Relaxed structures: WMoO6

Hydrostatic pressure was applied to WMoO6. The atoms and the lattice relaxed at each pressure.

WMoO6 (P4mm), at 6 GPa, relaxed in PBE (VASP) (doubtful):
{"group": "P4mm", "cell": {"a": 5.293, "c": 3.942}, "sites": [["Mo", "1b", 0.5, 0.5, 0.9242], ["O", "1a", 0, 0, 0.517], ["O", "1b", 0.5, 0.5, 0.4883], ["O", "4d", 0.251, 0.251, 0.0005], ["W", "1a", 0, 0, 0.0683]]}
